Relaxed structures: Si3As4

In Si3As4, a fraction x of the Si atoms was replaced by Ge. Every composition used one cell of 14 atoms with 6 of these sites, and the atoms and the lattice relaxed.

Si3As4 (Fd-3m), relaxed in LDA (GPAW):
{"group": "Fd-3m", "origin": 2, "cell": {"a": 10.272}, "sites": [["As", "32e", 0.0091, 0.0091, 0.7409], ["Si", "8a", 0.125, 0.125, 0.125], ["Si", "16d", 0, 0, 0.5]]}

Si3As4 (Fd-3m), relaxed in OFR2 (VASP):
{"group": "Fd-3m", "origin": 2, "cell": {"a": 10.341}, "sites": [["As", "32e", 0.0094, 0.0094, 0.7406], ["Si", "8a", 0.125, 0.125, 0.125], ["Si", "16d", 0, 0, 0.5]]}

Si3As4 (Fd-3m), relaxed in LAK (VASP):
{"group": "Fd-3m", "origin": 2, "cell": {"a": 10.435}, "sites": [["As", "32e", 0.0105, 0.0105, 0.7395], ["Si", "8a", 0.125, 0.125, 0.125], ["Si", "16d", 0, 0, 0.5]]}

Si3As4 (Fd-3m), relaxed in HSE06 (our DFT code):
{"group": "Fd-3m", "origin": 2, "cell": {"a": 10.316}, "sites": [["As", "32e", 0.01, 0.01, 0.74], ["Si", "8a", 0.125, 0.125, 0.125], ["Si", "16d", 0, 0, 0.5]]}

Ge3As4 (Fd-3m), unstable to distortion according to a learned potential, relaxed in r2SCAN (our DFT code):
{"group": "Fd-3m", "origin": 2, "cell": {"a": 10.757}, "sites": [["As", "32e", 0.0085, 0.0085, 0.7415], ["Ge", "8a", 0.125, 0.125, 0.125], ["Ge", "16d", 0, 0, 0.5]]}

Ge3As4 (Fd-3m), unstable to distortion according to a learned potential, relaxed in LDA (GPAW):
{"group": "Fd-3m", "origin": 2, "cell": {"a": 10.645}, "sites": [["As", "32e", 0.0082, 0.0082, 0.7418], ["Ge", "8a", 0.125, 0.125, 0.125], ["Ge", "16d", 0, 0, 0.5]]}

Ge3As4 (Fd-3m), unstable to distortion according to a learned potential, relaxed in OFR2 (VASP):
{"group": "Fd-3m", "origin": 2, "cell": {"a": 10.713}, "sites": [["As", "32e", 0.0084, 0.0084, 0.7416], ["Ge", "8a", 0.125, 0.125, 0.125], ["Ge", "16d", 0, 0, 0.5]]}

Ge3As4 (Fd-3m), unstable to distortion according to a learned potential, relaxed in LAK (VASP):
{"group": "Fd-3m", "origin": 2, "cell": {"a": 10.941}, "sites": [["As", "32e", 0.0096, 0.0096, 0.7404], ["Ge", "8a", 0.125, 0.125, 0.125], ["Ge", "16d", 0, 0, 0.5]]}

Ge3As4 (Fd-3m), unstable to distortion according to a learned potential, relaxed in HSE06 (our DFT code):
{"group": "Fd-3m", "origin": 2, "cell": {"a": 10.733}, "sites": [["As", "32e", 0.009, 0.009, 0.741], ["Ge", "8a", 0.125, 0.125, 0.125], ["Ge", "16d", 0, 0, 0.5]]}
